Relaxed structures: Ag2S3

Films of Ag2S3 were cut with (010) or (100) faces. Each has the bulk's composition, and bare surfaces. The in-plane lattice was held at the bulk's, and all atoms relaxed.

Ag2S3 (Fdd2), relaxed in vdW-DF2 (VASP):
{"group": "Fdd2", "cell": {"a": 12.76, "b": 17.241, "c": 4.863}, "sites": [["Ag", "16b", 0.039, 0.2067, 0.9966], ["S", "8a", 0, 0, 0.2794], ["S", "16b", 0.1063, 0.0595, 0.0136]]}

Ag2S3 (Fdd2), relaxed in r2SCAN+D3(BJ)-ATM (our DFT code):
{"group": "Fdd2", "cell": {"a": 12.213, "b": 16.683, "c": 4.447}, "sites": [["Ag", "16b", 0.0466, 0.2934, 0.5194], ["S", "8a", 0, 0, 0.7], ["S", "16b", 0.1077, 0.4384, 0.4808]]}

The (010) surface of Ag2S3 (Fdd2), 12.3 Å film, relaxed in r2SCAN (our DFT code):
15
Lattice="4.6352 0 0 -2.3176 6.1419 0 0 0 23.2312" pbc="T T F"
S 1.492 4.298 6.441
S 2.768 2.814 7.21
Ag 0.194 0.102 7.422
Ag 0.091 4.695 8.407
S 1.711 1.6 8.512
Ag 0.836 2.811 10.534
S -0.691 4.786 10.751
S 2.956 0 11.616
S 1.626 1.356 12.48
Ag 3.154 3.331 12.697
S -0.607 4.542 14.719
Ag 2.409 1.447 14.824
Ag -2.124 6.039 15.809
S 0.45 3.328 16.022
S 3.81 1.843 16.791

The (010) surface of Ag2S3 (Fdd2), 12.3 Å film, relaxed in PBEsol (our DFT code):
15
Lattice="4.5025 0 0 -2.2512 6.0204 0 0 0 23.2312" pbc="T T F"
S 1.446 4.17 6.472
S 2.735 2.708 7.281
Ag 0.115 0.08 7.507
Ag 0.013 4.476 8.409
S 1.659 1.505 8.591
Ag 0.827 2.725 10.579
S -0.632 4.697 10.748
S 2.981 0 11.616
S 1.619 1.324 12.483
Ag 3.078 3.296 12.652
S -0.592 4.515 14.641
Ag 2.264 1.544 14.822
Ag -2.136 5.94 15.724
S 0.484 3.312 15.95
S 3.698 1.85 16.759

The (010) surface of Ag2S3 (Fdd2), 12.3 Å film, relaxed in vdW-DF2 (VASP):
15
Lattice="4.8577 0 0 -2.4289 6.3827 0 0 0 23.2312" pbc="T T F"
S 1.482 4.435 6.237
S 2.812 2.901 6.973
Ag 0.221 0.063 7.129
S 1.757 1.625 8.291
Ag 0.136 4.949 8.315
Ag 0.892 2.877 10.4
S -0.629 4.976 10.764
S 3.171 0 11.616
S 1.8 1.407 12.467
Ag 3.32 3.506 12.832
Ag 2.565 1.434 14.917
S -0.672 4.758 14.94
Ag -2.208 6.319 16.102
S 0.384 3.481 16.259
S 3.911 1.948 16.994

The (010) surface of Ag2S3 (Fdd2), 12.3 Å film, relaxed in r2SCAN+D3(BJ)-ATM (our DFT code):
15
Lattice="4.4453 0 0 -2.2227 6.1024 0 0 0 23.2312" pbc="T T F"
S 1.452 4.256 6.393
S 2.725 2.788 7.185
Ag 0.135 0.136 7.43
Ag 0.071 4.629 8.4
S 1.689 1.594 8.526
Ag 0.792 2.79 10.531
S -0.726 4.769 10.731
S 2.835 0 11.616
S 1.497 1.333 12.501
Ag 3.015 3.313 12.7
S -0.534 4.509 14.705
Ag 2.293 1.474 14.831
Ag -2.087 5.967 15.802
S 0.502 3.314 16.046
S 3.675 1.846 16.838

The (100) surface of Ag2S3 (Fdd2), 12.0 Å film, relaxed in r2SCAN (our DFT code):
20
Lattice="4.6352 0 0 -2.3176 8.2946 0 0 0 24.6672" pbc="T T F"
S 3.559 1.206 6.523
Ag 2.285 2.559 7.94
S 1.857 8.092 7.854
S 0.253 7.304 9.009
Ag -0.987 5.189 9.068
S 0.755 3.345 9.56
Ag 1.059 0.772 9.997
S 2.203 4.166 10.872
Ag 1.031 7.693 11.3
S 1.193 5.295 12.284
S 0.034 1.147 12.383
Ag -0.128 3.546 13.367
S 1.044 0.019 13.795
Ag 2.218 4.92 14.67
S 1.914 7.492 15.107
Ag 2.49 1.042 15.599
S 3.729 3.157 15.659
Ag -1.192 6.706 16.727
S 0.698 3.944 16.813
S 0.082 5.353 18.144

The (100) surface of Ag2S3 (Fdd2), 12.0 Å film, relaxed in PBEsol (our DFT code):
20
Lattice="4.5025 0 0 -2.2512 8.1933 0 0 0 24.6672" pbc="T T F"
S 3.52 1.226 6.605
S 1.838 7.98 7.93
Ag 2.298 2.567 8.033
Ag -0.967 5.089 9.132
S 0.213 7.188 9.067
S 0.751 3.304 9.606
Ag 0.984 0.772 10.002
S 2.182 4.119 10.971
Ag 0.893 7.57 11.369
S -0.008 1.152 12.318
S 1.118 5.248 12.35
Ag -0.232 3.473 13.298
S 1.056 0.023 13.696
Ag 2.109 4.869 14.666
S 1.876 7.401 15.061
Ag 2.41 0.992 15.535
S 3.589 3.091 15.6
Ag -1.078 6.663 16.634
S 0.713 3.883 16.737
S 0.143 5.323 18.062

The (100) surface of Ag2S3 (Fdd2), 12.0 Å film, relaxed in r2SCAN+D3(BJ)-ATM (our DFT code):
20
Lattice="4.4453 0 0 -2.2227 8.3446 0 0 0 24.6672" pbc="T T F"
S 3.315 1.217 6.455
S 1.842 8.183 7.742
Ag 2.169 2.594 7.952
Ag -1.016 5.25 8.986
S 0.359 7.282 8.982
S 0.689 3.358 9.615
Ag 1.056 0.749 9.954
S 2.137 4.21 10.909
Ag 0.98 7.704 11.314
S 1.138 5.347 12.313
S 0.027 1.174 12.354
Ag -0.131 3.532 13.353
S 1.025 0.038 13.758
Ag 2.167 4.922 14.714
S 1.8 7.531 15.053
Ag 2.318 1.078 15.681
S -0.752 3.109 15.685
Ag -1.165 6.767 16.715
S 0.73 4.011 16.925
S -0.019 5.39 18.212
